Computed properties of SrSe4 (Cmmm)

This crystal was built from CaO4 (P2/m) by replacing Ca by Sr, then replacing O by Se.

Method
The geometry is from r2SCAN (our DFT code, 500 eV cutoff) under symmetry constraints. Values from the hybrid HSE06 (our DFT code), PBEsol (our DFT code) and the machine-learned potential MACE-MPA-0 follow a separate relaxation.

Computing times, on virtual CPUs of a shared AMD EPYC server
Method | k-points | One run
r2SCAN (our DFT code) | 10×9×6 | 1.8 min on 1 CPU
r2SCAN (VASP) | 10×9×6 | not given
PBEsol (our DFT code) | 10×9×6 | 55 s on 1 CPU
r2SCAN+rVV10 (VASP) | 10×9×6 | not given
TM (VASP) | 10×9×6 | not given
HSE06 (our DFT code) | 8×7×5 | 65 s on 6 CPUs
HSE06 (VASP) | 8×8×6 | not given
MACE-MPA-0 | n/a | under 1 s on 1 CPU
One run is the wall time to compute the 5-atom cell from scratch, at fixed geometry with those k-points, plus any analysis of its bands, orbitals and charges, which differs between methods. HSE06 (VASP) takes its exact exchange from every second k-point along each axis.

The cell's proportions changed by 26% as it relaxed. A machine-learned potential finds that this structure, once disturbed, distorts and gains at least 53 meV per atom. HSE06 tends to make a metal's bands too wide and its moments too large, so a GGA is often nearer to measurement. The density of states is a broadened average over interpolated bands, and can be 20% or more from the value at the Fermi level itself.

Structure
The crystal is orthorhombic (Cmmm). Its primitive cell in fractional coordinates:
a, b, c = 4.227, 4.202, 8.488 Å; α, β, γ = 90°, 104.42°, 90°
Se 0.2159 0 0.4318
Se 0.7841 0 0.5682
Se 0.4271 0.5 0.8542
Se 0.5729 0.5 0.1458
Sr 0 0 0

Properties
Property | r2SCAN | HSE06 | PBEsol | MACE-MPA-0
Formation energy (eV/atom) | −0.791 | −0.699 | −0.673 | −0.707
Volume per atom (Å³) | 29.20 | 30.37 | 26.95 | 30.86
Bulk modulus (GPa) | n/a | 9 | n/a | n/a
Density of states at E_F (states/eV per atom) | 0.51 | 0.32 | 0.52 | n/a
Highest phonon at Γ (cm⁻¹) | n/a | n/a | n/a | 262

It has no band gap in r2SCAN, and the states at the Fermi level are mainly Se p. It has none in HSE06 either.

Stability
At 0 K, PBEsol finds it unstable, with imaginary vibration at the zone centre (down to 28i cm⁻¹).